Relaxed structures: GaAl2

Hydrostatic pressure was applied to GaAl2. The atoms and the lattice relaxed at each pressure.

GaAl2 (I4/mmm), relaxed in PBEsol (VASP):
{"group": "I4/mmm", "cell": {"a": 2.887, "c": 11.851}, "sites": [["Al", "4e", 0, 0, 0.1675], ["Ga", "2b", 0, 0, 0.5]]}

GaAl2 (I4/mmm), at 2.5 GPa, relaxed in PBEsol (VASP) (doubtful):
{"group": "I4/mmm", "cell": {"a": 2.86, "c": 11.7}, "sites": [["Al", "4e", 0, 0, 0.1675], ["Ga", "2b", 0, 0, 0.5]]}

GaAl2 (I4/mmm), at 5 GPa, relaxed in PBEsol (VASP) (doubtful):
{"group": "I4/mmm", "cell": {"a": 2.839, "c": 11.542}, "sites": [["Al", "4e", 0, 0, 0.1674], ["Ga", "2b", 0, 0, 0.5]]}

GaAl2 (I4/mmm), at 7.5 GPa, relaxed in PBEsol (VASP):
{"group": "I4/mmm", "cell": {"a": 2.816, "c": 11.448}, "sites": [["Al", "4e", 0, 0, 0.1674], ["Ga", "2b", 0, 0, 0.5]]}
